Computed properties of SrZnAsI (R-3m)

SrZnAsI was derived from CaZnAsI (R-3m) by replacing Ca by Sr.

VASP relaxed the cell in HSE06+D3, with PBE PAW potentials (Zn, As, Sr_sv, I_GW), a 520 eV cutoff, Gaussian smearing of 0.02 eV, 25% exact exchange screened at 0.2 1/Å, and energies, forces and stresses corrected to twice the k-points along each axis by r2SCAN's change. A copy was also relaxed with r2SCAN+D3(BJ) (our DFT code).

Computing times, on virtual CPUs of a shared AMD EPYC server
Method | k-points | One run
HSE06+D3 (VASP) | 3×3×3 | not given
r2SCAN+D3(BJ) (our DFT code) | 6×6×6 | 73 s on 1 CPU
r2SCAN+rVV10 (VASP) | 6×6×6 | not given
mTASK (VASP) | 6×6×6 | not given
r2SCAN0 (our DFT code) | 4×4×4 | 2.3 min on 4 CPUs
One run is the wall time to compute the 8-atom cell from scratch, at fixed geometry with those k-points, plus any analysis of its bands, orbitals and charges, which differs between methods. Semilocal runs correct the energies, forces and stresses of HSE06+D3 (VASP) for a coarse k-mesh, and a single run's time leaves them out.

Spin-orbit coupling is left out of the properties listed below, though the crystal holds I. The formation energy's elemental references include the I2 molecule. HSE06+D3 (VASP): In tests on layered crystals, this functional mostly had a layer's own lattice within 1%, but put the layers 2 to 3% too far apart. The HSE06+D3 k-mesh is coarse, which can put its gap about 0.1 eV off.

The crystal is trigonal (R-3m). Its primitive cell in extended XYZ format, in Å:
8
Lattice="-2.1628 3.746 0 2.1628 3.746 0 -2.1628 -1.2487 -14.842" pbc="T T T"
Sr 0 2.497 -11.269
Sr -2.163 3.746 -3.573
Zn 0 2.497 -0.928
Zn -2.163 3.746 -13.914
As -2.163 1.249 -13.2
As 0 4.995 -1.642
I 0 2.497 -5.585
I -2.163 3.746 -9.257

At 0 K, HSE06+D3 finds no imaginary vibration at the zone centre.

Band gap (eV): HSE06+D3 gives 1.27, r2SCAN+D3(BJ) gives 0.78
Formation energy (eV/atom): r2SCAN+D3(BJ) gives −1.293
Volume per atom (Å³): HSE06+D3 gives 30.06, r2SCAN+D3(BJ) gives 29.49

In HSE06+D3 the gap is direct; the valence edge is mainly As p; the conduction edge is mainly Zn s. r2SCAN0 typically makes a semiconductor's gap 0.7 eV too wide. The hybrid r2SCAN0 in our DFT code disagrees on the band gap, giving 2.11 eV. rVV10 in our DFT code disagrees on the band gap, giving 0.14 eV.